Crystal record: Y3PdAl5 (P-62m)

The starting structure is a calculated one from the Alexandria database (agm005964347).

We optimised the atoms and lattice with plane-wave r2SCAN in our DFT code, keeping the symmetry. For comparison we relaxed it with PBEsol (our DFT code) and the machine-learned potential MACE-MPA-0.

Computing times, on virtual CPUs of a shared AMD EPYC server
Method | k-points | One run
r2SCAN (our DFT code) | 6×6×8 | 46 s on 1 CPU
r2SCAN (VASP) | 6×6×8 | not given
PBEsol (our DFT code) | 6×6×8 | 27 s on 1 CPU
r2SCAN+SOC (our DFT code) | 6×6×8 | 1.9 min on 1 CPU
HSE06 (our DFT code) | 6×6×8 | 78 s on 6 CPUs
MACE-MPA-0 | n/a | under 1 s on 1 CPU
One run is the wall time to compute the 9-atom cell from scratch, at fixed geometry with those k-points, plus any analysis of its bands, orbitals and charges, which differs between methods.

The density of states is a broadened average over interpolated bands, and can be 20% or more from the value at the Fermi level itself.

data_Y3PdAl5
_symmetry_space_group_name_H-M 'P-62m'
_symmetry_Int_Tables_number 189
_cell_length_a 6.992
_cell_length_b 6.992
_cell_length_c 4.382
_cell_angle_alpha 90
_cell_angle_beta 90
_cell_angle_gamma 120
loop_
_atom_site_label
_atom_site_fract_x
_atom_site_fract_y
_atom_site_fract_z
Al1 0.3333 0.6667 0.5
Al2 0 0.2331 0.5
Y1 0 0.585 0
Pd1 0 0 0

Property | r2SCAN | PBEsol | MACE-MPA-0
Formation energy (eV/atom) | −0.727 | −0.681 | −0.654
Volume per atom (Å³) | 20.62 | 20.16 | 20.88
Bulk modulus (GPa) | n/a | 90 | 83
Density of states at E_F (states/eV per atom) | 0.29 | 0.32 | n/a
Shear modulus (GPa) | n/a | 63 | 54
Debye temperature from elasticity (K) | n/a | 444 | 416
Highest phonon at Γ (cm⁻¹) | n/a | 316 | 273

It has no band gap in r2SCAN. It has none in HSE06 either.

At 0 K, PBEsol finds no imaginary vibration at the zone centre.